Relaxed structures: LuPt2Ni

In LuPt2Ni, every Pt atom was replaced by Co or Rh. Each began in the structure of LuPt2Ni, and the atoms and the lattice relaxed within its symmetry.

LuPt2Ni (P4/mmm), spin-polarized, relaxed in PBEsol (GPAW):
{"group": "P4/mmm", "cell": {"a": 3.951, "c": 3.946}, "sites": [["Lu", "1a", 0, 0, 0], ["Ni", "1c", 0.5, 0.5, 0], ["Pt", "2e", 0, 0.5, 0.5]]}

LuCo2Ni (P4/mmm), spin-polarized, relaxed in r2SCAN (VASP) (doubtful: it relaxed to a cell whose proportions differ from the given one's by over 8%):
{"group": "P4/mmm", "cell": {"a": 3.655, "c": 4.174}, "sites": [["Co", "2e", 0, 0.5, 0.5], ["Lu", "1a", 0, 0, 0], ["Ni", "1c", 0.5, 0.5, 0]]}

LuRh2Ni (P4/mmm), relaxed in r2SCAN (VASP):
{"group": "P4/mmm", "cell": {"a": 3.97, "c": 3.822}, "sites": [["Lu", "1a", 0, 0, 0], ["Ni", "1c", 0.5, 0.5, 0], ["Rh", "2e", 0, 0.5, 0.5]]}

LuRh2Ni (P4/mmm), held on the lattice of LuPt2Ni, spin-polarized, relaxed in PBEsol (GPAW):
{"group": "P4/mmm", "cell": {"a": 3.951, "c": 3.945}, "sites": [["Lu", "1a", 0, 0, 0], ["Ni", "1c", 0.5, 0.5, 0], ["Rh", "2e", 0, 0.5, 0.5]]}

LuRh2Ni (P4/mmm), held on the lattice of LuPt2Ni, spin-polarized, relaxed in r2SCAN (VASP) (doubtful):
{"group": "P4/mmm", "cell": {"a": 4.001, "c": 3.94}, "sites": [["Lu", "1a", 0, 0, 0], ["Ni", "1c", 0.5, 0.5, 0], ["Rh", "2e", 0, 0.5, 0.5]]}
